Crystal record: GaCo6InN2 (P4/mmm)

This crystal was derived from ScCo6InN2 (P4/mmm; itself made from Co3InN by substitution) by replacing Sc by Ga.

Method
The geometry is from PBEsol (VASP, 520 eV cutoff) under symmetry constraints. Values from the machine-learned potential PET-OMat-S follow a separate relaxation.

Computing times, on virtual CPUs of a shared server
Method | k-points | One run
PBEsol (VASP) | 8×8×4 | 3.1 min on 4 CPUs
PET-OMat-S | n/a | under 1 s on 1 CPU
One run is the wall time to compute the 10-atom cell from scratch, at fixed geometry with those k-points, plus any analysis of its bands, orbitals and charges, which differs between methods.

The density of states is a broadened average over interpolated bands, and can be 20% or more from the value at the Fermi level itself. The spins were started parallel, and another order may lie lower.

Properties
Property | Method and value
Formation energy (eV/atom) | PBEsol gives −0.220, PET-OMat-S gives −0.126
Spin moment per atom (μB) | PBEsol gives 0.44
Volume per atom (Å³) | PBEsol gives 10.46, PET-OMat-S gives 10.93
Bulk modulus (GPa) | PET-OMat-S gives 187
Density of states at E_F (states/eV per atom) | PBEsol gives 0.76

It has no band gap in PBEsol, and the states at the Fermi level are mainly Co d.

Stability
At 0 K, PET-OMat-S finds no imaginary vibration in a supercell of 40 atoms.

Structure
The crystal is tetragonal (P4/mmm). Its primitive cell in extended XYZ format, in Å:
10
Lattice="-3.7364 0 0 0 -3.7364 0 0 0 7.4899" pbc="T T T"
N -1.868 -1.868 1.875
N -1.868 -1.868 5.615
Ga 0 0 3.745
Co -1.868 0 1.99
Co 0 -1.868 1.99
Co -1.868 -1.868 0
Co -1.868 0 5.5
Co 0 -1.868 5.5
Co -1.868 -1.868 3.745
In 0 0 0